Relaxed structures: CdIn2Te4

In CdIn2Te4, every Te atom was replaced by S or Se. Each began in the structure of CdIn2Te4, and the atoms and the lattice relaxed within its symmetry.

CdIn2Te4 (I-4), relaxed in AM05 (Quantum ESPRESSO):
{"group": "I-4", "cell": {"a": 6.304, "c": 12.515}, "sites": [["Cd", "2a", 0, 0, 0], ["In", "2b", 0, 0, 0.5], ["In", "2d", 0, 0.5, 0.75], ["Te", "8g", 0.2252, 0.272, 0.363]]}

CdIn2Te4 (I-4), relaxed in vdW-DF-cx (SIESTA):
{"group": "I-4", "cell": {"a": 6.232, "c": 12.475}, "sites": [["Cd", "2a", 0, 0, 0], ["In", "2b", 0, 0, 0.5], ["In", "2d", 0, 0.5, 0.75], ["Te", "8g", 0.2156, 0.2829, 0.3596]]}

CdIn2S4 (I-4), relaxed in vdW-DF-cx (SIESTA):
{"group": "I-4", "cell": {"a": 5.614, "c": 11.11}, "sites": [["Cd", "2a", 0, 0, 0], ["In", "2b", 0, 0, 0.5], ["In", "2d", 0, 0.5, 0.75], ["S", "8g", 0.2219, 0.2712, 0.3613]]}

CdIn2Se4 (I-4), relaxed in AM05 (Quantum ESPRESSO):
{"group": "I-4", "cell": {"a": 5.908, "c": 11.631}, "sites": [["Cd", "2a", 0, 0, 0], ["In", "2b", 0, 0, 0.5], ["In", "2d", 0, 0.5, 0.75], ["Se", "8g", 0.228, 0.2653, 0.3639]]}

CdIn2Se4 (I-4), relaxed in vdW-DF-cx (SIESTA):
{"group": "I-4", "cell": {"a": 5.833, "c": 11.654}, "sites": [["Cd", "2a", 0, 0, 0], ["In", "2b", 0, 0, 0.5], ["In", "2d", 0, 0.5, 0.75], ["Se", "8g", 0.2171, 0.2778, 0.3596]]}
